Ge4SSe2Te (R3m)

The starting structure is that of GeSe (Fm-3m), with 1/4 of the Se replaced by S and 1/4 of the Se replaced by Te in one ordered arrangement.

We optimised the atoms and lattice with plane-wave r2SCAN in our DFT code, keeping the symmetry. We then ran the hybrid HSE06 (our DFT code) on the result. For comparison we relaxed it with PBEsol (our DFT code).

Computing times, on virtual CPUs of a shared AMD EPYC server
Method | k-points | One run
r2SCAN (our DFT code) | 11×11×11 | 2.6 min on 2 CPUs
r2SCAN (VASP) | 11×11×11 | not given
PBEsol (our DFT code) | 11×11×11 | 2.7 min on 1 CPU
rSCAN (VASP) | 11×11×11 | not given
PBE0 (our DFT code) | 6×6×6 | 62 s on 6 CPUs
HSE06 (our DFT code) | 10×10×10 | 1.8 min on 16 CPUs
One run is the wall time to compute the 8-atom cell from scratch, at fixed geometry with those k-points, plus any analysis of its bands, orbitals and charges, which differs between methods.

Spin-orbit coupling is left out of the properties listed below, though the crystal holds Te. The formation energy's elemental references include the S8 molecule.

The crystal is trigonal (R3m). Its primitive cell in extended XYZ format, in Å:
8
Lattice="1.9743 3.4195 0 -1.9743 3.4195 0 0 -2.2797 14.3189" pbc="T T T"
S 0 0 5.559
Ge 0 4.559 14.181
Ge 0 0 10.587
Ge 0 2.28 6.703
Ge 0 4.559 3.416
Se 0 2.28 12.862
Se 0 2.28 2.094
Te 0 4.559 9.034

Property | Method and value
Band gap (eV) | r2SCAN gives 0.41, HSE06 gives 0.56, PBEsol gives 0.30
Formation energy (eV/atom) | r2SCAN gives −0.120, PBEsol gives −0.204
Volume per atom (Å³) | r2SCAN gives 24.17, PBEsol gives 22.22
Harmonic-mean electron mass (m_e) | r2SCAN gives 0.245, HSE06 gives 0.230, PBEsol gives 0.137

In r2SCAN the gap is indirect; the valence edge is mainly Se p, Ge s and Te p; the conduction edge is mainly Ge p. PBE0 typically makes a semiconductor's gap 0.5 eV too wide. The hybrid PBE0 in our DFT code disagrees on the band gap, giving 1.06 eV. SOGGA11 typically makes a semiconductor's gap 1.0 eV too narrow. SOGGA11 in the program VASP disagrees on the band gap, giving 0.00 eV.

At 0 K, the machine-learned potential PET-MAD-S 1.6 finds no imaginary vibration in a supercell of 32 atoms.